Relaxed structures: Sn2OF2

Biaxial strain was applied to Sn2OF2 in the (100) plane. Positive strain is tensile. The atoms and the rest of the lattice relaxed, so that the only stress is the imposed one.

Sn2OF2 (C2/m), -1.6% biaxial strain in the (100) plane, relaxed in rev-vdW-DF2 (VASP):
{"group": "C2/m", "cell": {"a": 9.328, "b": 7.779, "c": 5.096, "beta": 97.87}, "sites": [["F", "8j", 0.1779, 0.3101, 0.2081], ["O", "4i", 0.1071, 0.5, 0.7], ["Sn", "4h", 0, 0.287, 0.5], ["Sn", "4i", 0.2112, 0, 0.0141]]}

Sn2OF2 (C2/m), +1.6% biaxial strain in the (100) plane, relaxed in rev-vdW-DF2 (VASP):
{"group": "C2/m", "cell": {"a": 9.094, "b": 8.032, "c": 5.262, "beta": 98.24}, "sites": [["F", "8j", 0.1701, 0.3129, 0.195], ["O", "4i", 0.1135, 0.5, 0.6901], ["Sn", "4h", 0, 0.293, 0.5], ["Sn", "4i", 0.2133, 0, 0.0049]]}

Sn2OF2 (C2/m), +1.6% biaxial strain in the (100) plane, other dimensions held, relaxed in rev-vdW-DF2 (VASP):
{"group": "C2/m", "cell": {"a": 9.214, "b": 8.032, "c": 5.262, "beta": 98.19}, "sites": [["F", "8j", 0.1707, 0.3133, 0.197], ["O", "4i", 0.1114, 0.5, 0.692], ["Sn", "4h", 0, 0.2933, 0.5], ["Sn", "4i", 0.2157, 0, 0.0059]]}
